Crystal record: MgZn4O5 (Cm)

The starting structure is that of ZnO (F-43m), with 1/5 of the Zn replaced by Mg in one ordered arrangement.

PBEsol: plane-wave DFT (our DFT code), gave the structure
HSE06@PBE: hybrid DFT (GPAW), at the PBEsol geometry
SevenNet-l3i5: machine-learned potential, relaxed for itself

Computing times, on virtual CPUs of a shared Intel Xeon (Granite Rapids) server
Method | k-points | One run
PBEsol (our DFT code) | 9×9×4 | 2.8 min on 1 CPU
HSE06@PBE (GPAW) | 5×5×2 | not given
SevenNet-l3i5 | n/a | under 1 s on 1 CPU
One run is the wall time to compute the 10-atom cell from scratch, at fixed geometry with those k-points, plus any analysis of its bands, orbitals and charges, which differs between methods.

The crystal is monoclinic (Cm). Its primitive cell in JSON:
{"lattice_angstrom": [[5.3358, -1.6139, -0.0077], [5.3358, 1.6139, -0.0077], [-3.8904, 0.0, 6.8488]], "species": ["O", "O", "O", "O", "O", "Mg", "Zn", "Zn", "Zn", "Zn"], "fractional": [[0.3995, 0.3995, 0.8496], [0.8001, 0.8001, 0.4502], [0.1996, 0.1996, 0.0508], [0.6007, 0.6007, 0.6494], [0.0007, 0.0007, 0.2509], [0.5994, 0.5994, 0.3983], [0.9986, 0.9986, 0.9997], [0.4012, 0.4012, 0.6002], [0.801, 0.801, 0.2002], [0.1991, 0.1991, 0.8007]]}

Property | Method and value
Band gap (eV) | PBEsol gives 1.05, HSE06@PBE gives 2.90
Formation energy (eV/atom) | PBEsol gives −1.699, SevenNet-l3i5 gives −1.672
Volume per atom (Å³) | PBEsol gives 11.79, SevenNet-l3i5 gives 12.36
Harmonic-mean electron mass (m_e) | PBEsol gives 0.185
Harmonic-mean hole mass (m_e) | PBEsol gives 0.56

In PBEsol the gap is direct; the valence edge is mainly O p and Zn d; the conduction edge is mainly Zn s and O s. r2SCAN+D4 in our DFT code has no result, as its dispersion term jumps near this geometry.